Relaxed structures: Ge3Si2C

Films of Ge3Si2C with (010) faces were cut to different thicknesses. Each has the bulk's composition, and bare surfaces. Indices refer to the conventional cell of the ordered crystal (Cm). The in-plane lattice was held at the bulk's, and all atoms relaxed.

The (010) surface of Ge3Si2C (Cm), 3.6 Å film, relaxed in PBEsol (GPAW):
12
Lattice="11.0647 0.0035 0 -0.0289 5.2249 0 0 0 14.8093" pbc="T T F"
Ge 7.253 1.126 5.918
Ge 0.158 1.041 5.983
Si 9.202 0.134 6.981
C 3.629 1.088 7.142
Ge 5.372 0.275 7.326
Si 2.026 0.264 7.353
Si 7.544 2.878 7.456
Ge 10.89 2.889 7.483
C 9.147 3.702 7.667
Si 3.655 2.745 7.829
Ge 5.676 3.656 8.826
Ge 1.706 3.736 8.891

The (010) surface of Ge3Si2C (Cm), 5.4 Å film, relaxed in PBEsol (GPAW):
18
Lattice="11.0647 0.0035 0 -0.0289 5.2249 0 0 0 16.6185" pbc="T T F"
Ge 11.031 1.383 5.971
Ge 7.478 1.533 6.033
C 3.637 1.015 6.703
Ge 5.423 0.347 6.777
Si 1.964 0.372 6.944
Si 9.231 0.042 6.976
Si 3.68 1.992 8.309
Ge 10.66 2.432 8.309
Si 7.683 2.559 8.309
Ge 1.844 3.603 8.309
Ge 5.505 3.623 8.309
C 9.127 3.874 8.309
Si 9.231 0.042 9.642
Si 1.964 0.372 9.675
Ge 5.423 0.347 9.841
C 3.637 1.015 9.916
Ge 11.031 1.383 10.648
Ge 7.478 1.533 10.585

The (010) surface of Ge3Si2C (Cm), 7.2 Å film, relaxed in PBEsol (GPAW):
24
Lattice="11.0647 0.0035 0 -0.0289 5.2249 0 0 0 18.4278" pbc="T T F"
Ge 10.989 1.386 6.113
Ge 7.502 1.459 6.131
Ge 5.378 0.345 6.844
C 3.631 1.114 6.828
Si 2.004 0.358 6.875
Si 9.224 0.048 7.122
Ge 5.504 3.651 8.228
Si 3.646 2.185 8.299
Si 7.671 2.692 8.279
Ge 10.762 2.665 8.302
Ge 1.866 3.744 8.271
C 9.146 3.89 8.411
C 3.628 1.275 10.017
Si 2.153 0.078 10.149
Ge 5.244 0.051 10.126
Si 9.163 4.799 10.129
Ge 11.051 1.04 10.2
Ge 7.413 1.134 10.157
Si 3.677 2.659 11.306
Si 7.522 2.972 11.553
Ge 10.896 2.959 11.584
C 9.149 3.728 11.6
Ge 5.442 3.997 12.315
Ge 1.955 4.069 12.297
